Relaxed structures: Ag2S

In Ag2S, every S atom was replaced by O, Se or Te. Each began in the structure of Ag2S, and the atoms and the lattice relaxed within its symmetry.

Ag2S (Fm-3m), unstable to distortion according to a learned potential, relaxed in PBE (GPAW):
{"group": "Fm-3m", "cell": {"a": 6.24}, "sites": [["Ag", "8c", 0.25, 0.25, 0.25], ["S", "4a", 0, 0, 0]]}

Ag2O (Fm-3m), unstable to distortion according to a learned potential, relaxed in PBE (GPAW):
{"group": "Fm-3m", "cell": {"a": 5.787}, "sites": [["Ag", "8c", 0.25, 0.25, 0.25], ["O", "4a", 0, 0, 0]]}

Ag2Se (Fm-3m), unstable to distortion according to a learned potential, relaxed in PBE (GPAW):
{"group": "Fm-3m", "cell": {"a": 6.446}, "sites": [["Ag", "8c", 0.25, 0.25, 0.25], ["Se", "4a", 0, 0, 0]]}

Ag2Se (Fm-3m), held on the lattice of Ag2S, relaxed in PBE (GPAW):
{"group": "Fm-3m", "cell": {"a": 6.24}, "sites": [["Ag", "8c", 0.25, 0.25, 0.25], ["Se", "4a", 0, 0, 0]]}
